Ta2NbWSe8 (P2/m)

This crystal was built from Ta2NbWO8 (C2/m; itself made from NbO2 by substitution) by rearranging the Nb and W atoms into a pattern of space group P2/m, then replacing O by Se.

The geometry is from PBE (VASP, 520 eV cutoff) under symmetry constraints. Values from the machine-learned potential PET-MAD-S 1.6 follow a separate relaxation.

Computing times, on virtual CPUs of a shared server
Method | k-points | One run
PBE (VASP) | 5×9×3 | 2.8 min on 4 CPUs
r2SCAN (VASP) | 5×9×3 | 8.4 min on 4 CPUs
PET-MAD-S 1.6 | n/a | under 1 s on 1 CPU
One run is the wall time to compute the 12-atom cell from scratch, at fixed geometry with those k-points, plus any analysis of its bands, orbitals and charges, which differs between methods.

A machine-learned potential finds that this structure, once disturbed, distorts and gains at least 19 meV per atom. The density of states is a broadened average over interpolated bands, and can be 20% or more from the value at the Fermi level itself.

The crystal is monoclinic (P2/m). Its primitive cell in POSCAR format:
Ta2NbWSe8
1.0
0 5.8426 0.0045
-3.4344 0 0
0 -0.0297 13.0867
Se Nb W Ta
8 1 1 2
Direct
0.7295 0.487 0.3319
0.7249 0.487 0.8245
0.7691 0.987 0.0765
0.7771 0.987 0.5838
0.2711 0.487 0.1684
0.2757 0.487 0.6758
0.2315 0.987 0.4238
0.2235 0.987 0.9165
0.0003 0.987 0.2501
0.0003 0.987 0.7501
0.4992 0.487 0.9965
0.5014 0.487 0.5038

Property | PBE | PET-MAD-S 1.6
Formation energy (eV/atom) | −0.489 | n/a
Volume per atom (Å³) | 21.88 | 22.15
Bulk modulus (GPa) | n/a | 54
Density of states within 0.4 eV of E_F (states/eV per atom) | 0.63 | n/a

It has no band gap in PBE, and the states at the Fermi level are mainly Ta d, W d and Nb d.

At 0 K, PET-MAD-S 1.6 finds it unstable, with imaginary vibration in a supercell of 24 atoms (down to 166i cm⁻¹).